Relaxed structures: ZrPd6Si4

In ZrPd6Si4, one Pd atom in 36 (11-fold site) was replaced by Cd or Pt. All runs used one cell of 66 atoms, in which the atoms and the lattice relaxed.

ZrPd6Si4 (P-6m2), relaxed in r2SCAN:
{"group": "P-6m2", "cell": {"a": 7.122, "c": 3.736}, "sites": [["Pd", "3j", 0.5344, 0.0689, 0], ["Pd", "3k", 0.1956, 0.3912, 0.5], ["Si", "1c", "1/3", "2/3", 0], ["Si", "3k", 0.3748, 0.1874, 0.5], ["Zr", "1a", 0, 0, 0]]}

ZrPd6Si4 (P-6m2), relaxed in PBEsol:
{"group": "P-6m2", "cell": {"a": 7.082, "c": 3.717}, "sites": [["Pd", "3j", 0.5344, 0.0689, 0], ["Pd", "3k", 0.196, 0.392, 0.5], ["Si", "1c", "1/3", "2/3", 0], ["Si", "3k", 0.3758, 0.1879, 0.5], ["Zr", "1a", 0, 0, 0]]}

ZrPd6Si4 (P-6m2), relaxed in HSE06:
{"group": "P-6m2", "cell": {"a": 7.11, "c": 3.718}, "sites": [["Pd", "3j", 0.5345, 0.0689, 0], ["Pd", "3k", 0.1954, 0.3907, 0.5], ["Si", "1c", "1/3", "2/3", 0], ["Si", "3k", 0.3746, 0.1873, 0.5], ["Zr", "1a", 0, 0, 0]]}

ZrPd6Si4 (P-6m2), relaxed in HISS:
{"group": "P-6m2", "cell": {"a": 7.093, "c": 3.706}, "sites": [["Pd", "3j", 0.5345, 0.0689, 0], ["Pd", "3k", 0.1954, 0.3908, 0.5], ["Si", "1c", "1/3", "2/3", 0], ["Si", "3k", 0.3745, 0.1872, 0.5], ["Zr", "1a", 0, 0, 0]]}

Cd substituting for Pd (11-fold site) in ZrPd6Si4 (P-6m2), 1 in 36, relaxed in r2SCAN:
{"group": "C2", "cell": {"a": 16.607, "b": 12.326, "c": 10.365, "beta": 110.71}, "sites": [["Cd", "2b", 0, 0.8668, 0.5], ["Pd", "2a", 0, 0.3679, 0], ["Pd", "4c", 0.0127, 0.7368, 0.2822], ["Pd", "4c", 0.0161, 0.2337, 0.7765], ["Pd", "4c", 0.0641, 0.5687, 0.1315], ["Pd", "4c", 0.0675, 0.0574, 0.6335], ["Pd", "4c", 0.0849, 0.5261, 0.4143], ["Pd", "4c", 0.0857, 0.0328, 0.9222], ["Pd", "4c", 0.1007, 0.5638, 0.7009], ["Pd", "4c", 0.1014, 0.0696, 0.2022], ["Pd", "4c", 0.1492, 0.7366, 0.555], ["Pd", "4c", 0.1529, 0.2371, 0.0541], ["Pd", "4c", 0.167, 0.869, 0.3343], ["Pd", "4c", 0.1671, 0.3675, 0.8333], ["Pd", "4c", 0.1797, 0.2339, 0.6126], ["Pd", "4c", 0.1804, 0.7372, 0.1117], ["Pd", "4c", 0.2314, 0.5675, 0.964], ["Pd", "4c", 0.2339, 0.0694, 0.4642], ["Pd", "4c", 0.2458, 0.5328, 0.2457], ["Si", "2a", 0, 0.1691, 0], ["Si", "2b", 0, 0.6517, 0.5], ["Si", "4c", 0.0093, 0.928, 0.2514], ["Si", "4c", 0.0106, 0.4258, 0.7715], ["Si", "4c", 0.0822, 0.1422, 0.4181], ["Si", "4c", 0.0837, 0.6467, 0.9158], ["Si", "4c", 0.1546, 0.4285, 0.0609], ["Si", "4c", 0.1652, 0.6692, 0.3336], ["Si", "4c", 0.1676, 0.1659, 0.834], ["Si", "4c", 0.1698, 0.9272, 0.571], ["Si", "4c", 0.1773, 0.4257, 0.6037], ["Si", "4c", 0.178, 0.9288, 0.1067], ["Si", "4c", 0.2489, 0.6481, 0.7503], ["Zr", "2a", 0, 0.8281, 0], ["Zr", "2b", 0, 0.3334, 0.5], ["Zr", "4c", 0.1646, 0.3277, 0.3324], ["Zr", "4c", 0.1686, 0.8379, 0.8368]]}

Cd substituting for Pd (11-fold site) in ZrPd6Si4 (P-6m2), 1 in 36, relaxed in PBEsol:
{"group": "C2", "cell": {"a": 16.518, "b": 12.258, "c": 10.307, "beta": 110.75}, "sites": [["Cd", "2b", 0, 0.8666, 0.5], ["Pd", "2a", 0, 0.3679, 0], ["Pd", "4c", 0.0129, 0.7363, 0.2828], ["Pd", "4c", 0.0163, 0.2335, 0.7769], ["Pd", "4c", 0.0643, 0.5686, 0.1313], ["Pd", "4c", 0.0675, 0.0575, 0.6335], ["Pd", "4c", 0.0851, 0.5268, 0.414], ["Pd", "4c", 0.0853, 0.0328, 0.9219], ["Pd", "4c", 0.1008, 0.5637, 0.7011], ["Pd", "4c", 0.1017, 0.07, 0.2022], ["Pd", "4c", 0.1489, 0.7363, 0.5548], ["Pd", "4c", 0.1527, 0.2368, 0.0533], ["Pd", "4c", 0.1667, 0.869, 0.3343], ["Pd", "4c", 0.1671, 0.3676, 0.8333], ["Pd", "4c", 0.1801, 0.2337, 0.613], ["Pd", "4c", 0.1808, 0.7369, 0.1125], ["Pd", "4c", 0.2316, 0.5672, 0.9646], ["Pd", "4c", 0.2338, 0.0697, 0.4638], ["Pd", "4c", 0.2458, 0.5328, 0.2463], ["Si", "2a", 0, 0.1691, 0], ["Si", "2b", 0, 0.6518, 0.5], ["Si", "4c", 0.01, 0.9282, 0.2531], ["Si", "4c", 0.0108, 0.4261, 0.7721], ["Si", "4c", 0.0821, 0.1419, 0.4182], ["Si", "4c", 0.0838, 0.6463, 0.9159], ["Si", "4c", 0.1544, 0.4287, 0.0605], ["Si", "4c", 0.1653, 0.6692, 0.3336], ["Si", "4c", 0.1675, 0.1658, 0.8336], ["Si", "4c", 0.1688, 0.9276, 0.5694], ["Si", "4c", 0.1776, 0.426, 0.604], ["Si", "4c", 0.178, 0.929, 0.1071], ["Si", "4c", 0.2488, 0.6476, 0.7507], ["Zr", "2a", 0, 0.8284, 0], ["Zr", "2b", 0, 0.3336, 0.5], ["Zr", "4c", 0.1645, 0.3277, 0.3321], ["Zr", "4c", 0.1684, 0.8379, 0.8368]]}

Cd substituting for Pd (11-fold site) in ZrPd6Si4 (P-6m2), 1 in 36, relaxed in HSE06:
{"group": "C2", "cell": {"a": 16.534, "b": 12.307, "c": 10.331, "beta": 110.53}, "sites": [["Cd", "2b", 0, 0.8668, 0.5], ["Pd", "2a", 0, 0.3677, 0], ["Pd", "4c", 0.0127, 0.7369, 0.282], ["Pd", "4c", 0.0162, 0.2337, 0.7763], ["Pd", "4c", 0.0641, 0.5684, 0.1315], ["Pd", "4c", 0.0676, 0.0576, 0.6332], ["Pd", "4c", 0.0849, 0.5257, 0.4143], ["Pd", "4c", 0.0856, 0.0327, 0.9219], ["Pd", "4c", 0.1007, 0.564, 0.7009], ["Pd", "4c", 0.1015, 0.0694, 0.202], ["Pd", "4c", 0.1493, 0.7367, 0.5549], ["Pd", "4c", 0.1531, 0.2371, 0.0542], ["Pd", "4c", 0.167, 0.3676, 0.8331], ["Pd", "4c", 0.1671, 0.8689, 0.334], ["Pd", "4c", 0.1797, 0.2339, 0.6126], ["Pd", "4c", 0.1803, 0.7373, 0.1113], ["Pd", "4c", 0.2313, 0.5673, 0.9642], ["Pd", "4c", 0.234, 0.0694, 0.4639], ["Pd", "4c", 0.2456, 0.5326, 0.2462], ["Si", "2a", 0, 0.1691, 0], ["Si", "2b", 0, 0.651, 0.5], ["Si", "4c", 0.0093, 0.9283, 0.2512], ["Si", "4c", 0.0106, 0.4256, 0.7713], ["Si", "4c", 0.0822, 0.1424, 0.418], ["Si", "4c", 0.0837, 0.6469, 0.9158], ["Si", "4c", 0.1548, 0.4282, 0.0613], ["Si", "4c", 0.1651, 0.6692, 0.3335], ["Si", "4c", 0.1677, 0.1659, 0.834], ["Si", "4c", 0.17, 0.9273, 0.5708], ["Si", "4c", 0.1773, 0.4256, 0.6038], ["Si", "4c", 0.1778, 0.9287, 0.1061], ["Si", "4c", 0.2489, 0.6485, 0.7504], ["Zr", "2a", 0, 0.8287, 0], ["Zr", "2b", 0, 0.3329, 0.5], ["Zr", "4c", 0.1644, 0.3278, 0.3324], ["Zr", "4c", 0.1683, 0.838, 0.8362]]}

Cd substituting for Pd (11-fold site) in ZrPd6Si4 (P-6m2), 1 in 36, relaxed in HISS:
{"group": "C2", "cell": {"a": 16.482, "b": 12.276, "c": 10.302, "beta": 110.49}, "sites": [["Cd", "2b", 0, 0.8668, 0.5], ["Pd", "2a", 0, 0.3677, 0], ["Pd", "4c", 0.0128, 0.737, 0.282], ["Pd", "4c", 0.0163, 0.2337, 0.7764], ["Pd", "4c", 0.064, 0.5684, 0.1315], ["Pd", "4c", 0.0676, 0.0576, 0.6331], ["Pd", "4c", 0.0848, 0.5257, 0.4143], ["Pd", "4c", 0.0856, 0.0327, 0.9219], ["Pd", "4c", 0.1007, 0.5641, 0.7009], ["Pd", "4c", 0.1014, 0.0693, 0.202], ["Pd", "4c", 0.1493, 0.7367, 0.5548], ["Pd", "4c", 0.1531, 0.2371, 0.0541], ["Pd", "4c", 0.167, 0.3676, 0.833], ["Pd", "4c", 0.1671, 0.8689, 0.3339], ["Pd", "4c", 0.1797, 0.2339, 0.6127], ["Pd", "4c", 0.1803, 0.7372, 0.1112], ["Pd", "4c", 0.2313, 0.5673, 0.9641], ["Pd", "4c", 0.2339, 0.0693, 0.4639], ["Pd", "4c", 0.2456, 0.5325, 0.2462], ["Si", "2a", 0, 0.1691, 0], ["Si", "2b", 0, 0.651, 0.5], ["Si", "4c", 0.0092, 0.9284, 0.2512], ["Si", "4c", 0.0107, 0.4256, 0.7713], ["Si", "4c", 0.0822, 0.1426, 0.4179], ["Si", "4c", 0.0837, 0.647, 0.9158], ["Si", "4c", 0.1549, 0.4281, 0.0614], ["Si", "4c", 0.165, 0.6692, 0.3335], ["Si", "4c", 0.1678, 0.1659, 0.8341], ["Si", "4c", 0.1701, 0.9272, 0.571], ["Si", "4c", 0.1773, 0.4256, 0.6037], ["Si", "4c", 0.1777, 0.9287, 0.106], ["Si", "4c", 0.2489, 0.6487, 0.7504], ["Zr", "2a", 0, 0.8289, 0], ["Zr", "2b", 0, 0.333, 0.5], ["Zr", "4c", 0.1643, 0.3278, 0.3324], ["Zr", "4c", 0.1681, 0.8379, 0.8359]]}

Pt substituting for Pd (11-fold site) in ZrPd6Si4 (P-6m2), 1 in 36, relaxed in r2SCAN:
{"group": "C2", "cell": {"a": 16.556, "b": 12.345, "c": 10.321, "beta": 110.94}, "sites": [["Pd", "2a", 0, 0.3677, 0], ["Pd", "4c", 0.0144, 0.2362, 0.7798], ["Pd", "4c", 0.015, 0.7351, 0.2776], ["Pd", "4c", 0.0657, 0.069, 0.6319], ["Pd", "4c", 0.0667, 0.5654, 0.1322], ["Pd", "4c", 0.0831, 0.028, 0.9157], ["Pd", "4c", 0.0833, 0.5296, 0.4169], ["Pd", "4c", 0.1004, 0.0658, 0.2011], ["Pd", "4c", 0.1005, 0.5664, 0.7011], ["Pd", "4c", 0.1522, 0.2353, 0.0545], ["Pd", "4c", 0.1534, 0.7351, 0.5542], ["Pd", "4c", 0.1666, 0.3679, 0.8334], ["Pd", "4c", 0.167, 0.8674, 0.3321], ["Pd", "4c", 0.1813, 0.2361, 0.6125], ["Pd", "4c", 0.1814, 0.7352, 0.1119], ["Pd", "4c", 0.2322, 0.0654, 0.466], ["Pd", "4c", 0.233, 0.5659, 0.9657], ["Pd", "4c", 0.2489, 0.0279, 0.7496], ["Pt", "2b", 0, 0.868, 0.5], ["Si", "2a", 0, 0.1663, 0], ["Si", "2b", 0, 0.6679, 0.5], ["Si", "4c", 0.0103, 0.4274, 0.7708], ["Si", "4c", 0.011, 0.9267, 0.2726], ["Si", "4c", 0.0833, 0.6456, 0.9169], ["Si", "4c", 0.0835, 0.1478, 0.4162], ["Si", "4c", 0.1551, 0.9267, 0.5611], ["Si", "4c", 0.1566, 0.4267, 0.0627], ["Si", "4c", 0.1665, 0.1669, 0.8334], ["Si", "4c", 0.1672, 0.666, 0.3329], ["Si", "4c", 0.1769, 0.4274, 0.6042], ["Si", "4c", 0.177, 0.9267, 0.1033], ["Si", "4c", 0.2496, 0.1454, 0.2499], ["Zr", "2a", 0, 0.8338, 0], ["Zr", "2b", 0, 0.334, 0.5], ["Zr", "4c", 0.1662, 0.8318, 0.8324], ["Zr", "4c", 0.1666, 0.3345, 0.3331]]}

Pt substituting for Pd (11-fold site) in ZrPd6Si4 (P-6m2), 1 in 36, relaxed in PBEsol:
{"group": "C2", "cell": {"a": 16.472, "b": 12.274, "c": 10.267, "beta": 110.96}, "sites": [["Pd", "2a", 0, 0.3677, 0], ["Pd", "4c", 0.0145, 0.2358, 0.7801], ["Pd", "4c", 0.0153, 0.7349, 0.2782], ["Pd", "4c", 0.0658, 0.0686, 0.6321], ["Pd", "4c", 0.0666, 0.5655, 0.1322], ["Pd", "4c", 0.0832, 0.0287, 0.9159], ["Pd", "4c", 0.0832, 0.5299, 0.4169], ["Pd", "4c", 0.1004, 0.0657, 0.201], ["Pd", "4c", 0.1005, 0.5664, 0.7012], ["Pd", "4c", 0.1519, 0.2351, 0.0542], ["Pd", "4c", 0.1531, 0.735, 0.5536], ["Pd", "4c", 0.1665, 0.3679, 0.8333], ["Pd", "4c", 0.1671, 0.8674, 0.3323], ["Pd", "4c", 0.1814, 0.2357, 0.6129], ["Pd", "4c", 0.1816, 0.735, 0.1122], ["Pd", "4c", 0.2323, 0.0654, 0.466], ["Pd", "4c", 0.233, 0.566, 0.9655], ["Pd", "4c", 0.249, 0.0286, 0.7498], ["Pt", "2b", 0, 0.868, 0.5], ["Si", "2a", 0, 0.1663, 0], ["Si", "2b", 0, 0.6675, 0.5], ["Si", "4c", 0.0105, 0.4276, 0.7713], ["Si", "4c", 0.0112, 0.927, 0.2725], ["Si", "4c", 0.0833, 0.6451, 0.9168], ["Si", "4c", 0.0836, 0.147, 0.4163], ["Si", "4c", 0.1552, 0.9271, 0.5608], ["Si", "4c", 0.1563, 0.427, 0.0621], ["Si", "4c", 0.1665, 0.1669, 0.8335], ["Si", "4c", 0.1672, 0.6661, 0.3328], ["Si", "4c", 0.1771, 0.4275, 0.6047], ["Si", "4c", 0.1773, 0.9269, 0.1038], ["Si", "4c", 0.2497, 0.145, 0.2501], ["Zr", "2a", 0, 0.8337, 0], ["Zr", "2b", 0, 0.3338, 0.5], ["Zr", "4c", 0.1662, 0.832, 0.8322], ["Zr", "4c", 0.1667, 0.3345, 0.3333]]}

Pt substituting for Pd (11-fold site) in ZrPd6Si4 (P-6m2), 1 in 36, relaxed in HSE06:
{"group": "C2", "cell": {"a": 16.484, "b": 12.325, "c": 10.286, "beta": 110.77}, "sites": [["Pd", "2a", 0, 0.3678, 0], ["Pd", "4c", 0.0142, 0.2362, 0.7795], ["Pd", "4c", 0.015, 0.7353, 0.2777], ["Pd", "4c", 0.0657, 0.0686, 0.632], ["Pd", "4c", 0.0667, 0.5655, 0.1321], ["Pd", "4c", 0.083, 0.0278, 0.9159], ["Pd", "4c", 0.0833, 0.5294, 0.417], ["Pd", "4c", 0.1004, 0.0658, 0.2012], ["Pd", "4c", 0.1005, 0.5663, 0.7012], ["Pd", "4c", 0.1523, 0.2355, 0.0548], ["Pd", "4c", 0.1534, 0.7353, 0.5542], ["Pd", "4c", 0.1664, 0.3679, 0.8334], ["Pd", "4c", 0.1672, 0.8674, 0.332], ["Pd", "4c", 0.1811, 0.236, 0.6123], ["Pd", "4c", 0.1814, 0.7353, 0.1116], ["Pd", "4c", 0.2322, 0.0654, 0.4659], ["Pd", "4c", 0.2331, 0.5659, 0.9656], ["Pd", "4c", 0.249, 0.0278, 0.7497], ["Pt", "2b", 0, 0.8679, 0.5], ["Si", "2a", 0, 0.1663, 0], ["Si", "2b", 0, 0.6678, 0.5], ["Si", "4c", 0.0102, 0.4273, 0.7707], ["Si", "4c", 0.0111, 0.9267, 0.2724], ["Si", "4c", 0.0833, 0.6458, 0.9168], ["Si", "4c", 0.0835, 0.1478, 0.4163], ["Si", "4c", 0.1552, 0.9267, 0.561], ["Si", "4c", 0.1567, 0.4267, 0.0628], ["Si", "4c", 0.1664, 0.1668, 0.8335], ["Si", "4c", 0.1673, 0.666, 0.3328], ["Si", "4c", 0.1768, 0.4273, 0.6041], ["Si", "4c", 0.177, 0.9266, 0.1031], ["Si", "4c", 0.2496, 0.1456, 0.25], ["Zr", "2a", 0, 0.8336, 0], ["Zr", "2b", 0, 0.3342, 0.5], ["Zr", "4c", 0.166, 0.8319, 0.8319], ["Zr", "4c", 0.1667, 0.3345, 0.3333]]}

Pt substituting for Pd (11-fold site) in ZrPd6Si4 (P-6m2), 1 in 36, relaxed in HISS:
{"group": "C2", "cell": {"a": 16.433, "b": 12.294, "c": 10.256, "beta": 110.73}, "sites": [["Pd", "2a", 0, 0.3678, 0], ["Pd", "4c", 0.0143, 0.2362, 0.7796], ["Pd", "4c", 0.015, 0.7353, 0.2778], ["Pd", "4c", 0.0656, 0.0686, 0.632], ["Pd", "4c", 0.0667, 0.5655, 0.1321], ["Pd", "4c", 0.083, 0.0278, 0.9159], ["Pd", "4c", 0.0833, 0.5295, 0.417], ["Pd", "4c", 0.1004, 0.0658, 0.2013], ["Pd", "4c", 0.1006, 0.5662, 0.7013], ["Pd", "4c", 0.1522, 0.2354, 0.0548], ["Pd", "4c", 0.1534, 0.7353, 0.5542], ["Pd", "4c", 0.1665, 0.3679, 0.8335], ["Pd", "4c", 0.1672, 0.8674, 0.3319], ["Pd", "4c", 0.1811, 0.236, 0.6124], ["Pd", "4c", 0.1814, 0.7352, 0.1116], ["Pd", "4c", 0.2321, 0.0655, 0.4659], ["Pd", "4c", 0.2331, 0.5658, 0.9656], ["Pd", "4c", 0.249, 0.0277, 0.7496], ["Pt", "2b", 0, 0.8679, 0.5], ["Si", "2a", 0, 0.1663, 0], ["Si", "2b", 0, 0.668, 0.5], ["Si", "4c", 0.0102, 0.4272, 0.7707], ["Si", "4c", 0.0111, 0.9266, 0.2725], ["Si", "4c", 0.0834, 0.6459, 0.9168], ["Si", "4c", 0.0835, 0.148, 0.4163], ["Si", "4c", 0.1551, 0.9267, 0.5609], ["Si", "4c", 0.1567, 0.4267, 0.0628], ["Si", "4c", 0.1664, 0.1668, 0.8335], ["Si", "4c", 0.1673, 0.666, 0.3328], ["Si", "4c", 0.1768, 0.4273, 0.6041], ["Si", "4c", 0.177, 0.9265, 0.103], ["Si", "4c", 0.2496, 0.1456, 0.25], ["Zr", "2a", 0, 0.8337, 0], ["Zr", "2b", 0, 0.3342, 0.5], ["Zr", "4c", 0.166, 0.832, 0.8318], ["Zr", "4c", 0.1667, 0.3344, 0.3332]]}
